Relaxed structures: Sn2GeSi

Films of Sn2GeSi with (11-20) faces were cut to different thicknesses. Hydrogen caps every broken bond. The in-plane lattice was held at the bulk's, and all atoms relaxed.

Sn2GeSi (R3m), relaxed in LDA (GPAW):
{"group": "R3m", "cell": {"a": 4.211, "c": 21.09}, "sites": [["Ge", "3a", 0, 0, 0.2444], ["Si", "3a", 0, 0, 0.8793], ["Sn", "3a", 0, 0, 0.3684], ["Sn", "3a", 0, 0, 0.7579]]}

The (11-20) surface of Sn2GeSi (R3m), 4.2 Å film, hydrogen-capped, relaxed in LDA (GPAW):
16
Lattice="7.4382 -0.0085 0 -2.3765 6.8964 0 0 0 17.8237" pbc="T T F"
H 0.63 2.578 6.427
H -0.523 5.156 6.45
H 4.533 2.339 6.741
H 2.992 5.453 6.728
Sn 1.371 1.806 7.772
Sn -1.235 5.955 7.796
Si 3.779 2.675 8
Ge 3.755 5.076 8.036
Ge 4.944 1.627 9.788
Si 2.59 6.124 9.824
Sn -0.047 2.506 10.028
Sn 0.183 5.254 10.051
H 4.181 2.005 11.096
H 3.345 5.787 11.083
H 0.665 1.707 11.374
H -0.558 6.026 11.397

The (11-20) surface of Sn2GeSi (R3m), 6.3 Å film, hydrogen-capped, relaxed in LDA (GPAW):
20
Lattice="7.4382 -0.0085 0 -2.3765 6.8964 0 0 0 19.93" pbc="T T F"
H 0.734 2.648 6.363
H -0.621 5.112 6.362
H 2.911 5.405 6.812
H 4.614 2.358 6.854
Sn 1.403 1.804 7.706
Sn -1.268 5.963 7.711
Si 3.807 2.661 8.092
Ge 3.73 5.086 8.105
Ge 4.928 1.652 9.965
Sn -0.017 2.507 9.965
Sn 0.152 5.253 9.965
Si 2.594 6.088 9.965
Si 3.807 2.661 11.838
Ge 3.73 5.086 11.825
Sn 1.403 1.804 12.224
Sn -1.268 5.963 12.219
H 4.614 2.358 13.076
H 2.911 5.405 13.118
H 0.734 2.648 13.567
H -0.621 5.112 13.568

The (11-20) surface of Sn2GeSi (R3m), 8.4 Å film, hydrogen-capped, relaxed in LDA (GPAW):
24
Lattice="7.4382 -0.0085 0 -2.3765 6.8964 0 0 0 22.0363" pbc="T T F"
H 0.792 2.659 6.286
H -0.677 5.097 6.294
H 4.647 2.359 6.939
H 2.877 5.409 6.906
Sn 1.401 1.805 7.652
Sn -1.263 5.965 7.662
Si 3.792 2.658 8.147
Ge 3.749 5.089 8.167
Sn -0.045 2.516 9.891
Sn 0.178 5.245 9.898
Ge 4.9 1.663 10.042
Si 2.622 6.074 10.047
Si 3.811 2.626 11.99
Ge 3.712 5.111 11.995
Sn 1.367 1.796 12.138
Sn -1.234 5.964 12.145
Ge 4.937 1.641 13.87
Si 2.604 6.107 13.889
Sn -0.075 2.517 14.374
Sn 0.212 5.254 14.384
H 4.065 1.961 15.13
H 3.458 5.807 15.098
H 0.511 1.649 15.743
H -0.396 6.107 15.75
